Sr2MnReSb4 (I-4m2)

This crystal was modelled from Sr2MnReBi4 (I-4m2; itself made from SrMnBi2 by substitution) by replacing Bi by Sb.

How was it computed?
Structure relaxed by PBE in the program VASP. Relaxed separately: the machine-learned potential PET-OMat-S.

Computing times, on virtual CPUs of a shared server
Method | k-points | One run
PBE (VASP) | 8×8×8 | 4.5 min on 8 CPUs
PET-OMat-S | n/a | under 1 s on 1 CPU
One run is the wall time to compute the 8-atom cell from scratch, at fixed geometry with those k-points, plus any analysis of its bands, orbitals and charges, which differs between methods.

The density of states is a broadened average over interpolated bands, and can be 20% or more from the value at the Fermi level itself. The formation energy's elemental references include antiferromagnetic fcc Mn. The spins were started parallel, and another order may lie lower.

Where are the atoms?
Tetragonal, I-4m2 (No. 119), with a = 4.311 Å, c = 23.166 Å
Mn 2d (1/2, 0, 1/4)
Sr 4e (0, 0, 0.1162)
Re 2c (0, 1/2, 1/4)
Sb 4f (0, 1/2, 0.0009), 4e (0, 0, 0.3198)

What does the calculation predict?
Property | Method and value
Formation energy (eV/atom) | PBE gives −0.321, PET-OMat-S gives −0.324
Spin moment per atom (μB) | PBE gives 0.34
Volume per atom (Å³) | PBE gives 26.90, PET-OMat-S gives 26.88
Density of states at E_F (states/eV per atom) | PBE gives 0.53

It has no band gap in PBE. Local-orbital LDA in the program SIESTA disagrees on the volume per atom, giving 24.91 Å³.

What is known of its stability?
At 0 K, PET-OMat-S finds a vibration that is very soft or unstable.